Relaxed structures: CaZnIn

One point defect at a time was put into CaZnIn: Ca vacancy; In-on-Zn antisite; In vacancy. The perfect cell has 24 atoms. Its lattice was held, and the atoms relaxed.

CaZnIn (Pnma), relaxed in r2SCAN:
{"group": "Pnma", "cell": {"a": 7.449, "b": 4.674, "c": 8.145}, "sites": [["Ca", "4c", 0.0042, 0.25, 0.2105], ["In", "4c", 0.1975, 0.25, 0.5837], ["Zn", "4c", 0.2038, 0.75, 0.412]]}

CaZnIn (Pnma), relaxed in PBEsol:
{"group": "Pnma", "cell": {"a": 7.342, "b": 4.643, "c": 8.074}, "sites": [["Ca", "4c", 0.0045, 0.25, 0.2101], ["In", "4c", 0.1971, 0.25, 0.5837], ["Zn", "4c", 0.2048, 0.75, 0.4115]]}

A neutral Ca vacancy in CaZnIn (Pnma), 24-atom cell, relaxed in r2SCAN:
23
Lattice="-7.4494 4.6739 0 7.4494 4.6739 0 0 -4.6739 -8.1446" pbc="T T T"
In -2.256 1.168 -7.464
In 5.085 1.168 -7.534
Zn -5.212 1.168 -7.434
Zn 2.164 1.168 -7.362
Ca -0.026 -1.185 -6.466
Ca -0.026 3.522 -6.466
Ca -3.765 3.474 -5.739
Ca 3.685 3.537 -5.739
Zn -1.479 1.168 -4.792
Zn 5.856 1.168 -4.818
In -6.021 1.168 -4.7
In 1.489 1.168 -4.727
In -1.485 3.503 -3.393
In 5.965 3.508 -3.393
Zn -5.953 3.52 -3.339
Zn 1.497 3.491 -3.339
Ca 3.748 1.168 -2.352
Ca -0.004 1.168 -1.69
Ca 0.073 5.842 -1.687
In -5.082 3.414 -0.723
Zn -2.19 3.51 -0.744
Zn 5.26 3.5 -0.744
In 2.367 3.596 -0.723

A neutral Ca vacancy in CaZnIn (Pnma), 24-atom cell, relaxed in PBEsol:
23
Lattice="-7.3424 4.6428 0 7.3424 4.6428 0 0 -4.6428 -8.0737" pbc="T T T"
In 5.009 1.161 -7.469
Zn -5.143 1.161 -7.369
In -2.22 1.161 -7.398
Zn 2.111 1.161 -7.294
Ca -0.027 -1.181 -6.41
Ca -0.027 3.503 -6.41
Ca -3.712 3.456 -5.694
Ca 3.63 3.508 -5.694
Zn -1.477 1.161 -4.752
Zn 5.768 1.161 -4.779
In -5.919 1.161 -4.66
In 1.46 1.161 -4.682
In -1.466 3.477 -3.363
In 5.877 3.487 -3.363
Zn -5.862 3.496 -3.307
Zn 1.48 3.468 -3.307
Ca 3.696 1.161 -2.33
Ca 0.002 1.161 -1.668
Ca 0.071 5.803 -1.675
In -5.007 3.389 -0.717
Zn -2.142 3.489 -0.738
Zn 5.2 3.476 -0.738
In 2.335 3.575 -0.717

A neutral In-on-Zn antisite in CaZnIn (Pnma), 24-atom cell, relaxed in r2SCAN:
24
Lattice="-7.4494 4.6739 0 7.4494 4.6739 0 0 -4.6739 -8.1446" pbc="T T T"
In -2.325 1.168 -7.562
In 5.195 1.168 -7.462
Zn -5.251 1.168 -7.427
Zn 2.25 1.168 -7.44
Ca -0.006 -1.21 -6.456
Ca -0.006 3.547 -6.456
Ca -3.768 3.525 -5.79
Ca 3.681 3.486 -5.79
In -1.525 1.168 -4.797
In 1.509 1.168 -4.78
Zn 5.932 1.168 -4.817
In -5.957 1.168 -4.739
Zn -5.944 3.505 -3.353
Zn 1.506 3.506 -3.353
In 5.986 3.404 -3.327
In -1.464 3.607 -3.327
Ca 3.721 1.168 -2.377
Ca -3.711 1.168 -2.313
Ca 0.035 1.168 -1.706
Ca 0.074 5.842 -1.674
In -5.193 3.515 -0.687
Zn -2.222 3.488 -0.708
In 2.257 3.496 -0.687
Zn 5.227 3.523 -0.708

A neutral In-on-Zn antisite in CaZnIn (Pnma), 24-atom cell, relaxed in PBEsol:
24
Lattice="-7.3424 4.6428 0 7.3424 4.6428 0 0 -4.6428 -8.0737" pbc="T T T"
In -2.293 1.161 -7.501
Zn -5.189 1.161 -7.357
Zn 2.208 1.161 -7.374
In 5.122 1.161 -7.396
Ca -0.008 -1.196 -6.397
Ca -0.008 3.518 -6.397
Ca -3.715 3.502 -5.742
Ca 3.627 3.462 -5.742
In -1.521 1.161 -4.756
Zn 5.842 1.161 -4.78
In -5.87 1.161 -4.697
In 1.492 1.161 -4.737
In 5.9 3.381 -3.299
Zn -5.848 3.483 -3.323
Zn 1.494 3.481 -3.323
In -1.442 3.584 -3.299
Ca 3.67 1.161 -2.356
Ca -3.658 1.161 -2.289
Ca 0.035 1.161 -1.694
Ca 0.075 5.803 -1.661
In -5.119 3.493 -0.68
Zn -2.18 3.462 -0.703
In 2.224 3.471 -0.68
Zn 5.162 3.502 -0.703

A neutral In vacancy in CaZnIn (Pnma), 24-atom cell, relaxed in r2SCAN:
23
Lattice="-7.4494 4.6739 0 7.4494 4.6739 0 0 -4.6739 -8.1446" pbc="T T T"
Zn -5.462 1.168 -7.445
Zn 2.236 1.168 -7.431
In 5.239 1.168 -7.433
Ca -0.028 -1.111 -6.439
Ca -0.028 3.448 -6.439
Ca -3.694 -1.039 -5.873
Ca -3.694 3.376 -5.873
In -6.004 1.168 -4.754
In 1.557 1.168 -4.766
Zn 5.917 1.168 -4.793
Zn -1.415 1.168 -4.693
Zn -5.912 3.512 -3.356
In -1.472 3.54 -3.383
Zn 1.537 3.498 -3.356
In 5.977 3.471 -3.383
Ca -3.721 1.168 -2.407
Ca 3.768 1.168 -2.295
Ca 0.024 1.168 -1.715
Ca 0.017 5.842 -1.643
In -5.185 3.51 -0.676
Zn -2.276 3.474 -0.721
In 2.264 3.501 -0.676
Zn 5.173 3.536 -0.721

A neutral In vacancy in CaZnIn (Pnma), 24-atom cell, relaxed in PBEsol:
23
Lattice="-7.3424 4.6428 0 7.3424 4.6428 0 0 -4.6428 -8.0737" pbc="T T T"
Zn -5.388 1.161 -7.377
Zn 2.219 1.161 -7.365
In 5.164 1.161 -7.375
Ca -0.028 -1.102 -6.387
Ca -0.028 3.424 -6.387
Ca -3.641 -1.022 -5.819
Ca -3.641 3.344 -5.819
Zn 5.808 1.161 -4.757
In -5.939 1.161 -4.705
Zn -1.402 1.161 -4.68
In 1.546 1.161 -4.728
In 5.892 3.446 -3.354
In -1.45 3.518 -3.354
Zn -5.82 3.49 -3.325
Zn 1.523 3.475 -3.325
Ca -3.662 1.161 -2.385
Ca 3.713 1.161 -2.276
Ca 0.024 1.161 -1.705
Ca 0.01 5.803 -1.61
In -5.114 3.486 -0.671
Zn -2.231 3.473 -0.706
In 2.228 3.478 -0.671
Zn 5.111 3.491 -0.706
